Relaxed structures: Fe2AlB2

In Fe2AlB2, a fraction x of the Al atoms was replaced by Ga. Every composition used one cell of 15 atoms with 3 of these sites, and the atoms and the lattice relaxed.

Fe2AlB2 (Cmmm), spin-polarized, relaxed in r2SCAN (VASP):
{"group": "Cmmm", "cell": {"a": 2.893, "b": 10.933, "c": 2.864}, "sites": [["Al", "2c", 0, 0.5, 0.5], ["B", "4j", 0, 0.2942, 0.5], ["Fe", "4i", 0, 0.147, 0]]}

Fe6AlGa2B6 (C2/m), spin-polarized, relaxed in PBEsol (VASP):
{"group": "C2/m", "cell": {"a": 6.327, "b": 10.949, "c": 4.044, "beta": 106.56}, "sites": [["Al", "2c", 0, 0, 0.5], ["B", "4h", 0, 0.2058, 0.5], ["B", "8j", 0.1666, 0.2931, 0.8331], ["Fe", "4g", 0, 0.1471, 0], ["Fe", "8j", 0.1674, 0.3533, 0.3339], ["Ga", "4i", 0.1706, 0.5, 0.8355]]}

Fe2GaB2 (Cmmm), spin-polarized, relaxed in r2SCAN (VASP):
{"group": "Cmmm", "cell": {"a": 2.915, "b": 10.886, "c": 2.886}, "sites": [["B", "4j", 0, 0.293, 0.5], ["Fe", "4i", 0, 0.1474, 0], ["Ga", "2c", 0, 0.5, 0.5]]}

Fe2GaB2 (Cmmm), spin-polarized, relaxed in PBEsol (VASP):
{"group": "Cmmm", "cell": {"a": 2.924, "b": 10.9, "c": 2.818}, "sites": [["B", "4j", 0, 0.2931, 0.5], ["Fe", "4i", 0, 0.147, 0], ["Ga", "2c", 0, 0.5, 0.5]]}
